Relaxed structures: CdHg4S5

Films of CdHg4S5 with (010) faces were cut to different thicknesses. Each has the bulk's composition, and bare surfaces. Indices refer to the conventional cell of the ordered crystal (Cm). On the cubic axes of the simpler crystal in which Cd and Hg aren't told apart, (010) is of the type {110}. The in-plane lattice was held at the bulk's, and all atoms relaxed.

CdHg4S5 (Cm), relaxed in PBEsol:
{"group": "Cm", "cell": {"a": 13.755, "b": 4.153, "c": 10.155, "beta": 119.57}, "sites": [["Cd", "2a", 0.0006, 0, 0.0006], ["Hg", "2a", 0.0992, 0.5, 0.3986], ["Hg", "2a", 0.2007, 0, 0.8003], ["Hg", "2a", 0.2994, 0.5, 0.1994], ["Hg", "2a", 0.4004, 0, 0.6015], ["S", "2a", 0.0008, 0, 0.752], ["S", "2a", 0.0985, 0.5, 0.1476], ["S", "2a", 0.1995, 0, 0.5492], ["S", "2a", 0.3016, 0.5, 0.9504], ["S", "2a", 0.3994, 0, 0.3504]]}

CdHg4S5 (Cm), relaxed in r2SCAN:
{"group": "Cm", "cell": {"a": 13.878, "b": 4.189, "c": 10.246, "beta": 119.57}, "sites": [["Cd", "2a", 0.4994, 0.5, 0.9992], ["Hg", "2a", 0.0994, 0.5, 0.3987], ["Hg", "2a", 0.2008, 0, 0.8007], ["Hg", "2a", 0.2996, 0.5, 0.1998], ["Hg", "2a", 0.4006, 0, 0.6012], ["S", "2a", 0.1006, 0.5, 0.6498], ["S", "2a", 0.1983, 0, 0.0496], ["S", "2a", 0.3004, 0.5, 0.4507], ["S", "2a", 0.4016, 0, 0.8526], ["S", "2a", 0.4993, 0.5, 0.2478]]}

The (010) surface of CdHg4S5 (Cm), 4.2 Å film, relaxed in HSE06:
20
Lattice="12.5391 -0.0029 0 -2.7781 9.8592 0 0 0 15.0762" pbc="T T F"
S 8.573 1.406 6.337
S 2.986 3.367 6.313
S 9.956 5.352 6.34
S 4.393 7.334 6.316
S -1.222 9.3 6.356
Cd 4.661 5.006 7.136
Hg 3.279 1.038 7.168
Hg 10.271 3.03 7.18
Hg -0.885 6.978 7.183
Hg 6.098 8.935 7.178
Cd 12.319 0.075 7.941
Hg 6.774 2.047 7.893
Hg 1.218 4.007 7.898
Hg 8.159 5.966 7.909
Hg 2.613 7.961 7.896
S 5.075 0.424 8.737
S 6.437 4.369 8.72
S 0.914 6.337 8.739
S -0.487 2.406 8.761
S 7.867 8.295 8.763

The (010) surface of CdHg4S5 (Cm), 4.2 Å film, relaxed in PBEsol:
20
Lattice="12.4278 0.0001 0 -2.7511 9.7757 0 0 0 15.0762" pbc="T T F"
S 8.496 1.394 6.32
S 2.965 3.344 6.297
S 9.87 5.308 6.325
S 4.357 7.269 6.3
S -1.21 9.225 6.341
Hg 3.25 1.033 7.182
Hg 10.181 3.004 7.192
Cd 4.618 4.966 7.155
Hg -0.876 6.922 7.198
Hg 6.047 8.859 7.189
Cd 12.207 0.078 7.922
Hg 6.713 2.034 7.878
Hg 1.209 3.971 7.887
Hg 8.088 5.921 7.895
Hg 2.592 7.892 7.885
S 6.379 4.337 8.735
S 5.031 0.42 8.751
S -0.482 2.381 8.776
S 0.907 6.282 8.756
S 7.803 8.232 8.779

The (010) surface of CdHg4S5 (Cm), 4.2 Å film, relaxed in r2SCAN:
20
Lattice="12.5394 -0.0003 0 -2.7761 9.8629 0 0 0 15.0762" pbc="T T F"
S 8.576 1.406 6.317
S 2.994 3.365 6.292
S 9.961 5.359 6.316
S 4.397 7.338 6.298
S -1.228 9.307 6.343
Cd 4.651 5.012 7.145
Hg 3.276 1.031 7.188
Hg 10.274 3.036 7.189
Hg -0.883 6.986 7.202
Hg 6.105 8.939 7.196
Cd 12.309 0.081 7.931
Hg 6.775 2.054 7.875
Hg 1.223 4.008 7.881
Hg 8.158 5.963 7.888
Hg 2.616 7.968 7.887
S 6.429 4.376 8.733
S 5.079 0.427 8.761
S -0.484 2.407 8.778
S 0.918 6.337 8.76
S 7.876 8.296 8.784

The (010) surface of CdHg4S5 (Cm), 6.2 Å film, relaxed in HSE06:
30
Lattice="12.5391 -0.0029 0 -2.7781 9.8592 0 0 0 17.1525" pbc="T T F"
S 8.411 1.467 6.357
S 2.862 3.45 6.354
S 9.795 5.404 6.354
S 4.223 7.342 6.355
S -1.367 9.368 6.386
Hg 3.243 1.072 6.877
Hg 10.238 3.036 6.881
Cd 4.735 4.979 6.853
Hg -0.935 7.003 6.873
Hg 6.012 8.944 6.854
S 5.026 0.416 8.576
Hg 7.163 1.862 8.576
S -0.517 2.434 8.576
Hg 1.662 3.894 8.576
S 6.448 4.373 8.576
Hg 8.591 5.866 8.576
S 0.837 6.349 8.576
Hg 2.996 7.774 8.576
S 7.8 8.332 8.576
Cd -2.65 9.816 8.576
Hg 3.243 1.072 10.275
Hg 10.238 3.036 10.272
Cd 4.735 4.979 10.299
Hg -0.935 7.003 10.279
Hg 6.012 8.944 10.299
S 8.411 1.467 10.795
S 2.862 3.45 10.798
S 9.795 5.404 10.799
S 4.223 7.342 10.798
S -1.367 9.368 10.767

The (010) surface of CdHg4S5 (Cm), 6.2 Å film, relaxed in PBEsol:
30
Lattice="12.4278 0.0001 0 -2.7511 9.7757 0 0 0 17.1525" pbc="T T F"
S 2.827 3.428 6.344
S 9.697 5.361 6.346
S 4.176 7.282 6.346
S 8.327 1.456 6.351
S -1.366 9.303 6.386
Hg 3.212 1.072 6.927
Hg 10.14 3.012 6.923
Cd 4.675 4.944 6.905
Hg -0.945 6.954 6.918
Hg 5.958 8.868 6.901
S 5.002 0.4 8.576
Hg 7.128 1.837 8.576
S -0.49 2.413 8.576
Hg 1.679 3.858 8.576
S 6.404 4.33 8.576
Hg 8.542 5.802 8.576
S 0.841 6.293 8.576
Hg 3.001 7.687 8.576
S 7.756 8.258 8.576
Cd -2.601 9.732 8.576
Hg 3.212 1.072 10.225
Hg 10.14 3.012 10.23
Cd 4.675 4.944 10.247
Hg -0.945 6.954 10.235
Hg 5.958 8.868 10.252
S 8.327 1.456 10.801
S 2.827 3.428 10.808
S 9.697 5.361 10.806
S 4.176 7.282 10.807
S -1.366 9.303 10.767

The (010) surface of CdHg4S5 (Cm), 6.2 Å film, relaxed in r2SCAN:
30
Lattice="12.5394 -0.0003 0 -2.7761 9.8629 0 0 0 17.1525" pbc="T T F"
S 8.406 1.472 6.336
S 2.862 3.456 6.33
S 9.784 5.41 6.331
S 4.215 7.34 6.333
S -1.382 9.385 6.377
Hg 3.238 1.076 6.901
Hg 10.236 3.041 6.899
Cd 4.733 4.982 6.872
Hg -0.953 7.018 6.891
Hg 6.001 8.949 6.87
S 5.04 0.404 8.576
Hg 7.192 1.849 8.576
S -0.497 2.441 8.576
Hg 1.709 3.896 8.576
S 6.456 4.371 8.576
Hg 8.623 5.859 8.576
S 0.838 6.348 8.576
Hg 3.022 7.752 8.576
S 7.81 8.335 8.576
Cd -2.646 9.824 8.576
Hg 3.238 1.076 10.251
Hg 10.236 3.041 10.253
Cd 4.733 4.982 10.28
Hg -0.953 7.018 10.261
Hg 6.001 8.949 10.283
S 8.406 1.472 10.816
S 2.862 3.456 10.822
S 9.784 5.41 10.822
S 4.215 7.34 10.82
S -1.382 9.385 10.776

The (010) surface of CdHg4S5 (Cm), 8.3 Å film, relaxed in HSE06:
40
Lattice="12.5391 -0.0029 0 -2.7781 9.8592 0 0 0 19.2287" pbc="T T F"
S 8.483 1.437 6.315
S 2.904 3.416 6.272
S 9.881 5.349 6.317
S 4.326 7.372 6.284
S -1.337 9.345 6.34
Hg 3.217 1.064 7.024
Cd 4.641 5.022 7.003
Hg -0.94 7.01 7.038
Hg 10.241 3.009 7.092
Hg 6.079 8.956 7.072
Hg 6.944 1.932 8.202
Hg 1.376 3.946 8.159
Hg 8.382 5.949 8.2
Hg 2.778 7.883 8.157
Cd -2.701 9.839 8.396
S 4.967 0.443 8.688
S -0.559 2.42 8.743
S 6.387 4.394 8.659
S 0.812 6.368 8.692
S 7.801 8.342 8.74
S 8.471 1.437 10.537
S 2.921 3.414 10.489
S 9.847 5.371 10.541
S 4.322 7.349 10.486
S -1.272 9.325 10.569
Cd 4.958 4.908 10.833
Hg 3.502 1.021 11.029
Hg -0.714 6.863 11.027
Hg 10.437 2.952 11.071
Hg 6.256 8.874 11.07
Hg 2.583 7.941 12.137
Cd 12.3 0.091 12.225
Hg 6.719 2.079 12.191
Hg 1.199 4.027 12.156
Hg 8.097 5.993 12.204
S 5 0.421 12.912
S -0.555 2.444 12.945
S 6.321 4.414 12.889
S 0.824 6.368 12.913
S 7.784 8.344 12.957

The (010) surface of CdHg4S5 (Cm), 8.3 Å film, relaxed in PBEsol:
40
Lattice="12.4278 0.0001 0 -2.7511 9.7757 0 0 0 19.2287" pbc="T T F"
S 8.402 1.426 6.322
S 2.875 3.397 6.289
S 9.786 5.315 6.325
S 4.278 7.303 6.299
S -1.328 9.275 6.348
Hg 3.178 1.069 7.081
Hg 10.135 2.998 7.129
Cd 4.586 4.985 7.077
Hg -0.947 6.96 7.091
Hg 6.007 8.88 7.114
Hg 6.91 1.911 8.241
Hg 1.39 3.903 8.207
Hg 8.33 5.889 8.244
Hg 2.777 7.803 8.206
Cd -2.668 9.754 8.398
S 4.928 0.436 8.72
S 6.338 4.356 8.695
S 0.802 6.312 8.728
S -0.555 2.394 8.768
S 7.739 8.28 8.766
S 8.392 1.425 10.501
S 2.9 3.392 10.463
S 9.766 5.324 10.508
S 4.283 7.282 10.461
S -1.251 9.244 10.534
Cd 4.921 4.867 10.831
Hg 3.491 1.001 10.985
Hg 10.367 2.915 11.023
Hg -0.679 6.798 10.988
Hg 6.228 8.791 11.022
Hg 6.643 2.072 12.138
Hg 1.169 3.992 12.114
Hg 8.017 5.956 12.147
Hg 2.546 7.886 12.1
Cd 12.175 0.097 12.151
S 4.948 0.427 12.904
S -0.561 2.415 12.929
S 6.261 4.387 12.88
S 0.813 6.314 12.906
S 7.714 8.285 12.94

The (010) surface of CdHg4S5 (Cm), 8.3 Å film, relaxed in r2SCAN:
40
Lattice="12.5394 -0.0003 0 -2.7761 9.8629 0 0 0 19.2287" pbc="T T F"
S 2.919 3.414 6.249
S 8.494 1.437 6.298
S 9.905 5.34 6.3
S 4.346 7.378 6.265
S -1.341 9.351 6.337
Cd 4.623 5.036 7.045
Hg 3.206 1.067 7.077
Hg -0.943 7.021 7.089
Hg 6.084 8.968 7.129
Hg 10.239 3.005 7.15
Hg 6.912 1.927 8.148
Hg 1.358 3.954 8.103
Hg 8.374 5.972 8.139
Hg 2.761 7.885 8.105
Cd -2.695 9.844 8.397
S 4.969 0.433 8.725
S 6.397 4.396 8.667
S 0.823 6.366 8.729
S -0.542 2.418 8.785
S 7.818 8.345 8.783
S 2.936 3.413 10.445
S 4.34 7.349 10.444
S 8.48 1.434 10.5
S 9.851 5.364 10.503
S -1.261 9.328 10.562
Cd 4.963 4.912 10.832
Hg 3.492 1.041 11.09
Hg 10.419 2.953 11.124
Hg -0.746 6.858 11.081
Hg 6.239 8.885 11.125
Hg 6.715 2.09 12.14
Hg 1.202 4.037 12.1
Hg 2.581 7.937 12.079
Cd 12.28 0.104 12.184
Hg 8.088 5.998 12.152
S 5.023 0.409 12.929
S 6.317 4.419 12.891
S 0.837 6.369 12.93
S -0.535 2.447 12.964
S 7.8 8.346 12.979
